Relaxed structures: Ga3AlN2P2

One point defect at a time was put into Ga3AlN2P2: Al vacancy; Ga vacancy (next to 2 N); H interstitial. The perfect cell has 32 atoms. Its lattice was held, and the atoms relaxed.

A neutral Al vacancy in Ga3AlN2P2 (Cm), 32-atom cell, spin-polarized, relaxed in r2SCAN:
31
Lattice="-4.7185 -1.7584 -5.9782 -5.8008 5.2752 0.0267 1.0823 7.0336 -6.005" pbc="T T T"
P -8.954 8.775 -10.843
Al -6.624 8.79 -10.654
P -6.232 6.857 -9.333
Ga -4.062 3.457 -8.708
Ga -4.002 7.025 -8.707
N -3.647 5.235 -7.763
N -3.609 1.764 -7.703
N -3.619 8.792 -7.727
Ga -1.682 5.178 -7.37
Ga -7.501 3.503 -7.274
Ga -7.462 7.106 -7.344
N -6.818 8.787 -6.658
N -6.875 5.294 -6.452
N -1.091 7.003 -6.471
N -6.903 1.771 -6.33
Ga -4.886 5.268 -6.202
Ga -4.965 8.788 -6.206
Ga -4.89 1.774 -6.148
P -4.179 0.016 -4.865
P -4.23 7.022 -4.872
P -4.198 3.534 -4.833
Al -7.675 5.525 -4.775
Al -1.919 6.793 -4.799
P -1.586 2.3 -3.323
P -7.287 3.692 -3.342
P -1.613 4.733 -3.328
Ga -5.071 3.523 -2.66
Ga -5.116 7.094 -2.688
N -4.735 5.309 -1.719
Ga -2.772 1.789 -1.297
Ga -0.18 0.001 -0.19

A neutral Al vacancy in Ga3AlN2P2 (Cm), 32-atom cell, spin-polarized, relaxed in PBEsol:
31
Lattice="-4.7093 -1.7536 -5.9828 -5.7875 5.2607 0.0252 1.0782 7.0142 -6.008" pbc="T T T"
P -8.942 8.748 -10.844
Al -6.605 8.773 -10.659
P -6.23 6.837 -9.337
Ga -4.075 3.449 -8.706
Ga -4.001 7.003 -8.702
N -3.651 5.22 -7.764
N -3.615 1.759 -7.7
N -3.618 8.766 -7.738
Ga -1.694 5.169 -7.375
Ga -7.497 3.495 -7.285
Ga -7.459 7.074 -7.344
N -6.81 8.759 -6.667
N -6.859 5.268 -6.462
N -1.097 6.986 -6.482
N -6.886 1.777 -6.341
Ga -4.878 5.205 -6.195
Ga -4.955 8.759 -6.231
Ga -4.881 1.827 -6.134
P -4.181 0.025 -4.862
P -4.234 6.99 -4.86
P -3.983 3.533 -4.815
Al -7.652 5.514 -4.773
Al -1.912 6.761 -4.797
P -1.603 2.305 -3.341
P -7.283 3.684 -3.329
P -1.628 4.716 -3.344
Ga -5.05 3.511 -2.724
Ga -5.13 7.071 -2.673
N -4.735 5.292 -1.728
Ga -2.766 1.788 -1.3
Ga -0.192 0.001 -0.212

A neutral Ga vacancy (next to 2 N) in Ga3AlN2P2 (Cm), 32-atom cell, spin-polarized, relaxed in r2SCAN:
31
Lattice="-4.7185 -1.7584 -5.9782 -5.8008 5.2752 0.0267 1.0823 7.0336 -6.005" pbc="T T T"
P -8.928 9.357 -10.943
Al -6.614 8.879 -10.706
P -6.27 7.083 -9.274
Ga -3.944 3.555 -8.74
Ga -4.009 7.007 -8.72
N -3.657 8.844 -7.767
N -3.616 1.711 -7.749
N -3.677 5.262 -7.715
Ga -7.384 3.499 -7.324
Ga -1.74 5.35 -7.303
Ga -7.487 7.029 -7.291
N -6.876 1.703 -6.39
N -6.872 5.267 -6.383
N -1.444 7.044 -6.435
N -6.91 8.841 -6.406
Ga -4.936 9 -6.263
Ga -4.908 1.542 -6.235
Ga -4.887 5.275 -6.156
P -4.233 -0.547 -4.934
P -4.219 3.368 -4.913
P -4.279 7.183 -4.888
Al -1.892 3.487 -4.734
Al -7.721 5.206 -4.703
Al -1.938 7.053 -4.697
P -1.549 1.713 -3.286
P -1.453 5.255 -3.328
P -7.261 3.54 -3.191
Ga -5.022 3.58 -2.701
Ga -5.074 6.949 -2.678
N -4.46 5.277 -1.941
Ga -2.825 1.702 -1.3

A neutral Ga vacancy (next to 2 N) in Ga3AlN2P2 (Cm), 32-atom cell, spin-polarized, relaxed in PBEsol:
31
Lattice="-4.7093 -1.7536 -5.9828 -5.7875 5.2607 0.0252 1.0782 7.0142 -6.008" pbc="T T T"
P -8.926 9.339 -10.966
Al -6.614 8.857 -10.739
P -6.256 7.076 -9.279
Ga -3.921 3.536 -8.748
Ga -3.99 6.992 -8.727
N -3.609 1.707 -7.752
N -3.651 8.819 -7.772
N -3.671 5.248 -7.721
Ga -7.378 3.488 -7.333
Ga -1.74 5.337 -7.301
Ga -7.471 7.013 -7.293
N -6.859 1.694 -6.414
N -6.854 5.257 -6.402
N -1.404 7.022 -6.445
N -6.895 8.817 -6.424
Ga -4.924 8.981 -6.262
Ga -4.897 1.532 -6.239
Ga -4.875 5.266 -6.158
P -4.242 -0.553 -4.948
P -4.219 3.356 -4.907
P -4.278 7.171 -4.876
Al -1.89 3.474 -4.746
Al -7.717 5.191 -4.729
Al -1.933 7.034 -4.717
P -1.545 1.699 -3.28
P -1.442 5.24 -3.325
P -7.249 3.529 -3.192
Ga -5.006 3.581 -2.687
Ga -5.056 6.921 -2.666
N -4.473 5.259 -1.893
Ga -2.819 1.689 -1.297

A neutral H interstitial in Ga3AlN2P2 (Cm), 32-atom cell, relaxed in r2SCAN:
33
Lattice="-4.7185 -1.7584 -5.9782 -5.8008 5.2752 0.0267 1.0823 7.0336 -6.005" pbc="T T T"
P -8.922 8.782 -10.914
Al -6.604 8.782 -10.734
P -6.254 7.023 -9.282
Ga -4.016 6.819 -8.755
Ga -3.993 3.502 -8.743
N -3.603 5.195 -7.764
N -3.64 1.823 -7.723
N -3.607 8.414 -7.643
Ga -7.508 3.547 -7.323
Ga -1.679 5.258 -7.324
Ga -7.505 7.046 -7.308
N -6.931 1.753 -6.439
N -6.91 5.29 -6.421
N -1.085 7.01 -6.428
N -6.897 8.786 -6.405
Ga -4.953 1.773 -6.202
Ga -4.921 5.281 -6.244
Ga -4.92 8.741 -6.166
P -4.242 0.023 -4.897
P -4.226 3.546 -4.946
P -4.235 7.003 -4.871
Al -1.911 3.529 -4.739
Al -7.722 5.287 -4.732
Al -1.917 7.026 -4.744
P -1.542 1.767 -3.308
P -7.338 3.523 -3.289
P -1.52 5.278 -3.301
Ga -5.16 4.09 -2.934
Ga -5.104 7.19 -2.715
H -4.898 2.09 -2.354
N -4.722 5.5 -1.728
Ga -2.757 1.704 -1.328
Ga -0.185 0.02 -0.21

A neutral H interstitial in Ga3AlN2P2 (Cm), 32-atom cell, relaxed in PBEsol:
33
Lattice="-4.7093 -1.7536 -5.9828 -5.7875 5.2607 0.0252 1.0782 7.0142 -6.008" pbc="T T T"
P -8.898 8.754 -10.911
Al -6.582 8.734 -10.746
P -6.248 6.993 -9.272
Ga -4.01 6.807 -8.75
Ga -3.976 3.497 -8.746
N -3.599 5.182 -7.754
N -3.625 1.825 -7.713
N -3.607 8.444 -7.683
Ga -7.492 3.525 -7.317
Ga -1.685 5.236 -7.293
Ga -7.481 7.022 -7.288
N -6.914 1.741 -6.457
N -6.887 5.256 -6.427
N -1.087 6.989 -6.438
N -6.869 8.757 -6.407
Ga -4.947 1.75 -6.209
Ga -4.905 5.249 -6.237
Ga -4.897 8.721 -6.184
P -4.235 0.012 -4.893
P -4.185 3.501 -4.93
P -4.225 6.979 -4.87
Al -1.87 3.503 -4.726
Al -7.702 5.252 -4.734
Al -1.907 7.001 -4.742
P -1.53 1.737 -3.296
P -7.354 3.478 -3.27
P -1.515 5.257 -3.29
Ga -5.246 4.265 -3.086
Ga -5.081 7.191 -2.708
H -4.917 2.122 -2.415
N -4.709 5.468 -1.727
Ga -2.757 1.696 -1.327
Ga -0.188 0.009 -0.211
